Relaxed structures: ScTaRu2Si2

In ScTaRu2Si2, a fraction x of the Ta atoms was replaced by Nb. Every composition used one cell of 12 atoms with 2 of these sites, and the atoms and the lattice relaxed.

ScTaRu2Si2 (Pmn21), relaxed in r2SCAN (VASP):
{"group": "Pmn2_1", "cell": {"a": 4.007, "b": 6.291, "c": 7.24}, "sites": [["Ru", "2a", 0, 0.4072, 0.9415], ["Ru", "2a", 0, 0.9146, 0.5558], ["Sc", "2a", 0, 0.7576, 0.189], ["Si", "2a", 0, 0.0263, 0.8787], ["Si", "2a", 0, 0.5385, 0.6193], ["Ta", "2a", 0, 0.261, 0.3156]]}

ScNbRu2Si2 (Pmn21), relaxed in PBE (VASP):
{"group": "Pmn2_1", "cell": {"a": 4.011, "b": 6.344, "c": 7.278}, "sites": [["Nb", "2a", 0, 0.2625, 0.3179], ["Ru", "2a", 0, 0.4041, 0.9392], ["Ru", "2a", 0, 0.9143, 0.5566], ["Sc", "2a", 0, 0.7575, 0.1878], ["Si", "2a", 0, 0.0238, 0.8792], ["Si", "2a", 0, 0.5391, 0.6191]]}
